Relaxed structures: Ba2IrO4

In Ba2IrO4, one O atom in 20 (next to 1 Ir) was replaced by F, S or Se. All runs used one cell of 35 atoms, in which the atoms and the lattice relaxed.

Ba2IrO4 (I4/mmm), relaxed in HSE12s:
{"group": "I4/mmm", "cell": {"a": 3.975, "c": 13.289}, "sites": [["Ba", "4e", 0, 0, 0.3552], ["Ir", "2a", 0, 0, 0], ["O", "4c", 0, 0.5, 0], ["O", "4e", 0, 0, 0.1529]]}

F substituting for O (next to 1 Ir) in Ba2IrO4 (I4/mmm), 1 in 20, relaxed in r2SCAN:
{"group": "I4", "cell": {"a": 8.998, "c": 13.375}, "sites": [["Ba", "2a", 0, 0, 0.1609], ["Ba", "2a", 0, 0, 0.4427], ["Ba", "8c", 0.1019, 0.3019, 0.6549], ["Ba", "8c", 0.1042, 0.3067, 0.9439], ["F", "2a", 0, 0, 0.9598], ["Ir", "2a", 0, 0, 0.7901], ["Ir", "8c", 0.1012, 0.3012, 0.2984], ["O", "2a", 0, 0, 0.6417], ["O", "4b", 0, 0.5, 0.2963], ["O", "8c", 0.0977, 0.7999, 0.8096], ["O", "8c", 0.0992, 0.3006, 0.4539], ["O", "8c", 0.0999, 0.8018, 0.2985], ["O", "8c", 0.1025, 0.3006, 0.1438]]}

F substituting for O (next to 1 Ir) in Ba2IrO4 (I4/mmm), 1 in 20, relaxed in PBEsol:
{"group": "I4", "cell": {"a": 8.931, "c": 13.226}, "sites": [["Ba", "2a", 0, 0, 0.5606], ["Ba", "2a", 0, 0, 0.8423], ["Ba", "8c", 0.1021, 0.3016, 0.0545], ["Ba", "8c", 0.1047, 0.3074, 0.3444], ["F", "2a", 0, 0, 0.3603], ["Ir", "2a", 0, 0, 0.1891], ["Ir", "8c", 0.1016, 0.3016, 0.6984], ["O", "2a", 0, 0, 0.0395], ["O", "4b", 0, 0.5, 0.1939], ["O", "8c", 0.0972, 0.7999, 0.2126], ["O", "8c", 0.0989, 0.3005, 0.8548], ["O", "8c", 0.0997, 0.8021, 0.6975], ["O", "8c", 0.1033, 0.301, 0.5429]]}

F substituting for O (next to 1 Ir) in Ba2IrO4 (I4/mmm), 1 in 20, relaxed in r2SCAN+D3(BJ):
{"group": "I4", "cell": {"a": 8.972, "c": 13.317}, "sites": [["Ba", "2a", 0, 0, 0.5605], ["Ba", "2a", 0, 0, 0.843], ["Ba", "8c", 0.1018, 0.3018, 0.0546], ["Ba", "8c", 0.1041, 0.3067, 0.3443], ["F", "2a", 0, 0, 0.3599], ["Ir", "2a", 0, 0, 0.1902], ["Ir", "8c", 0.1012, 0.3012, 0.6985], ["O", "2a", 0, 0, 0.0412], ["O", "4b", 0, 0.5, 0.1963], ["O", "8c", 0.0979, 0.8, 0.2097], ["O", "8c", 0.0992, 0.3005, 0.8543], ["O", "8c", 0.0999, 0.8017, 0.6983], ["O", "8c", 0.1024, 0.3006, 0.5434]]}

F substituting for O (next to 1 Ir) in Ba2IrO4 (I4/mmm), 1 in 20, relaxed in HSE12s:
{"group": "I4", "cell": {"a": 8.929, "c": 13.287}, "sites": [["Ba", "2a", 0, 0, 0.562], ["Ba", "2a", 0, 0, 0.8436], ["Ba", "8c", 0.1021, 0.3011, 0.0556], ["Ba", "8c", 0.1045, 0.3068, 0.3433], ["F", "2a", 0, 0, 0.3585], ["Ir", "2a", 0, 0, 0.1934], ["Ir", "8c", 0.1, 0.3015, 0.6987], ["O", "2a", 0, 0, 0.0447], ["O", "4b", 0, 0.5, 0.1982], ["O", "8c", 0.0977, 0.7999, 0.2051], ["O", "8c", 0.0999, 0.3011, 0.8528], ["O", "8c", 0.1006, 0.8028, 0.6997], ["O", "8c", 0.1016, 0.2998, 0.5451]]}

F substituting for O (next to 1 Ir) in Ba2IrO4 (I4/mmm), 1 in 20, relaxed in HSE06:
{"group": "I4", "cell": {"a": 8.96, "c": 13.336}, "sites": [["Ba", "2a", 0, 0, 0.5618], ["Ba", "2a", 0, 0, 0.8431], ["Ba", "8c", 0.1021, 0.3015, 0.0555], ["Ba", "8c", 0.1047, 0.3071, 0.3433], ["F", "2a", 0, 0, 0.3592], ["Ir", "2a", 0, 0, 0.1924], ["Ir", "8c", 0.1004, 0.3014, 0.6985], ["O", "2a", 0, 0, 0.0438], ["O", "4b", 0, 0.5, 0.1979], ["O", "8c", 0.0978, 0.8, 0.2071], ["O", "8c", 0.0997, 0.3008, 0.8531], ["O", "8c", 0.1002, 0.8028, 0.699], ["O", "8c", 0.1022, 0.3005, 0.5445]]}

S substituting for O (next to 1 Ir) in Ba2IrO4 (I4/mmm), 1 in 20, relaxed in r2SCAN:
{"group": "I4", "cell": {"a": 9.014, "c": 13.622}, "sites": [["Ba", "2a", 0, 0, 0.5731], ["Ba", "2a", 0, 0, 0.8466], ["Ba", "8c", 0.1059, 0.3138, 0.3444], ["Ba", "8c", 0.107, 0.3012, 0.0546], ["Ir", "2a", 0, 0, 0.1941], ["Ir", "8c", 0.102, 0.3019, 0.6996], ["O", "2a", 0, 0, 0.0406], ["O", "4b", 0, 0.5, 0.1987], ["O", "8c", 0.0847, 0.7924, 0.1917], ["O", "8c", 0.0994, 0.3012, 0.549], ["O", "8c", 0.1001, 0.7997, 0.7048], ["O", "8c", 0.1042, 0.3017, 0.8517], ["S", "2a", 0, 0, 0.3648]]}

S substituting for O (next to 1 Ir) in Ba2IrO4 (I4/mmm), 1 in 20, relaxed in PBEsol:
{"group": "I4", "cell": {"a": 8.942, "c": 13.474}, "sites": [["Ba", "2a", 0, 0, 0.5734], ["Ba", "2a", 0, 0, 0.8468], ["Ba", "8c", 0.1064, 0.3139, 0.3449], ["Ba", "8c", 0.1093, 0.3019, 0.0535], ["Ir", "2a", 0, 0, 0.1936], ["Ir", "8c", 0.1028, 0.3025, 0.6994], ["O", "2a", 0, 0, 0.0395], ["O", "4b", 0, 0.5, 0.1967], ["O", "8c", 0.0736, 0.7875, 0.1932], ["O", "8c", 0.0995, 0.8008, 0.7057], ["O", "8c", 0.1004, 0.3011, 0.5479], ["O", "8c", 0.1046, 0.3028, 0.8525], ["S", "2a", 0, 0, 0.3654]]}

S substituting for O (next to 1 Ir) in Ba2IrO4 (I4/mmm), 1 in 20, relaxed in r2SCAN+D3(BJ):
{"group": "I4", "cell": {"a": 8.987, "c": 13.551}, "sites": [["Ba", "2a", 0, 0, 0.1731], ["Ba", "2a", 0, 0, 0.4471], ["Ba", "8c", 0.1056, 0.3137, 0.945], ["Ba", "8c", 0.1069, 0.3013, 0.6541], ["Ir", "2a", 0, 0, 0.7941], ["Ir", "8c", 0.102, 0.3018, 0.2996], ["O", "2a", 0, 0, 0.6401], ["O", "4b", 0, 0.5, 0.2984], ["O", "8c", 0.0862, 0.7932, 0.7913], ["O", "8c", 0.0992, 0.3009, 0.1484], ["O", "8c", 0.1, 0.7995, 0.3052], ["O", "8c", 0.1044, 0.3018, 0.4524], ["S", "2a", 0, 0, 0.9652]]}

S substituting for O (next to 1 Ir) in Ba2IrO4 (I4/mmm), 1 in 20, relaxed in HSE12s:
{"group": "I4", "cell": {"a": 8.935, "c": 13.582}, "sites": [["Ba", "2a", 0, 0, 0.5721], ["Ba", "2a", 0, 0, 0.8466], ["Ba", "8c", 0.1051, 0.3014, 0.0558], ["Ba", "8c", 0.1052, 0.3139, 0.3431], ["Ir", "2a", 0, 0, 0.1929], ["Ir", "8c", 0.1017, 0.3007, 0.6996], ["O", "2a", 0, 0, 0.0415], ["O", "4b", 0, 0.5, 0.1965], ["O", "8c", 0.0918, 0.795, 0.1944], ["O", "8c", 0.0985, 0.8003, 0.7037], ["O", "8c", 0.0999, 0.302, 0.5507], ["O", "8c", 0.1034, 0.3002, 0.85], ["S", "2a", 0, 0, 0.3644]]}

S substituting for O (next to 1 Ir) in Ba2IrO4 (I4/mmm), 1 in 20, relaxed in HSE06:
{"group": "I4", "cell": {"a": 8.957, "c": 13.635}, "sites": [["Ba", "2a", 0, 0, 0.5739], ["Ba", "2a", 0, 0, 0.8461], ["Ba", "8c", 0.1062, 0.3014, 0.0549], ["Ba", "8c", 0.1075, 0.314, 0.3454], ["Ir", "2a", 0, 0, 0.1938], ["Ir", "8c", 0.1019, 0.3037, 0.7003], ["O", "2a", 0, 0, 0.0398], ["O", "4b", 0, 0.5, 0.1997], ["O", "8c", 0.095, 0.8011, 0.1869], ["O", "8c", 0.1004, 0.3006, 0.5509], ["O", "8c", 0.1014, 0.8006, 0.7057], ["O", "8c", 0.1058, 0.3035, 0.8515], ["S", "2a", 0, 0, 0.3647]]}

Se substituting for O (next to 1 Ir) in Ba2IrO4 (I4/mmm), 1 in 20, relaxed in r2SCAN:
{"group": "I4", "cell": {"a": 9.024, "c": 13.721}, "sites": [["Ba", "2a", 0, 0, 0.5785], ["Ba", "2a", 0, 0, 0.8473], ["Ba", "8c", 0.1075, 0.3184, 0.3446], ["Ba", "8c", 0.1075, 0.3022, 0.0547], ["Ir", "2a", 0, 0, 0.1918], ["Ir", "8c", 0.103, 0.3022, 0.6996], ["O", "2a", 0, 0, 0.0386], ["O", "4b", 0, 0.5, 0.1992], ["O", "8c", 0.0914, 0.7964, 0.1869], ["O", "8c", 0.0987, 0.3009, 0.5502], ["O", "8c", 0.0994, 0.7994, 0.7068], ["O", "8c", 0.1063, 0.3025, 0.8512], ["Se", "2a", 0, 0, 0.3686]]}

Se substituting for O (next to 1 Ir) in Ba2IrO4 (I4/mmm), 1 in 20, relaxed in PBEsol:
{"group": "I4", "cell": {"a": 8.954, "c": 13.562}, "sites": [["Ba", "2a", 0, 0, 0.5796], ["Ba", "2a", 0, 0, 0.8486], ["Ba", "8c", 0.107, 0.3185, 0.3458], ["Ba", "8c", 0.1092, 0.3022, 0.0539], ["Ir", "2a", 0, 0, 0.192], ["Ir", "8c", 0.1032, 0.3023, 0.6998], ["O", "2a", 0, 0, 0.0372], ["O", "4b", 0, 0.5, 0.1994], ["O", "8c", 0.0892, 0.7951, 0.1826], ["O", "8c", 0.0977, 0.2989, 0.5491], ["O", "8c", 0.0993, 0.8002, 0.7099], ["O", "8c", 0.1074, 0.3043, 0.8524], ["Se", "2a", 0, 0, 0.3694]]}

Se substituting for O (next to 1 Ir) in Ba2IrO4 (I4/mmm), 1 in 20, relaxed in r2SCAN+D3(BJ):
{"group": "I4", "cell": {"a": 8.999, "c": 13.647}, "sites": [["Ba", "2a", 0, 0, 0.5785], ["Ba", "2a", 0, 0, 0.8475], ["Ba", "8c", 0.1072, 0.3183, 0.3451], ["Ba", "8c", 0.108, 0.3021, 0.0542], ["Ir", "2a", 0, 0, 0.1917], ["Ir", "8c", 0.103, 0.3023, 0.6996], ["O", "2a", 0, 0, 0.0382], ["O", "4b", 0, 0.5, 0.1986], ["O", "8c", 0.0892, 0.7954, 0.1878], ["O", "8c", 0.0988, 0.301, 0.5494], ["O", "8c", 0.0996, 0.7991, 0.7067], ["O", "8c", 0.1063, 0.3023, 0.8518], ["Se", "2a", 0, 0, 0.369]]}

Se substituting for O (next to 1 Ir) in Ba2IrO4 (I4/mmm), 1 in 20, relaxed in HSE06:
{"group": "I4", "cell": {"a": 8.969, "c": 13.751}, "sites": [["Ba", "2a", 0, 0, 0.5791], ["Ba", "2a", 0, 0, 0.8463], ["Ba", "8c", 0.1079, 0.3025, 0.055], ["Ba", "8c", 0.1098, 0.3191, 0.3456], ["Ir", "2a", 0, 0, 0.1912], ["Ir", "8c", 0.103, 0.3044, 0.7004], ["O", "2a", 0, 0, 0.0379], ["O", "4b", 0, 0.5, 0.1997], ["O", "8c", 0.0945, 0.8019, 0.1833], ["O", "8c", 0.1002, 0.3005, 0.5524], ["O", "8c", 0.1012, 0.7999, 0.7071], ["O", "8c", 0.1077, 0.304, 0.8508], ["Se", "2a", 0, 0, 0.3681]]}
